Relaxed structures: CaCN2

In CaCN2, every Ca atom was replaced by Mg or Sn. Each began in the structure of CaCN2, and the atoms and the lattice relaxed within its symmetry.

SnCN2 (R-3m), unstable to distortion according to a learned potential, relaxed in LDA (CP2K):
{"group": "R-3m", "cell": {"a": 3.765, "c": 15.001}, "sites": [["C", "3b", 0, 0, 0.5], ["N", "6c", 0, 0, 0.4177], ["Sn", "3a", 0, 0, 0]]}
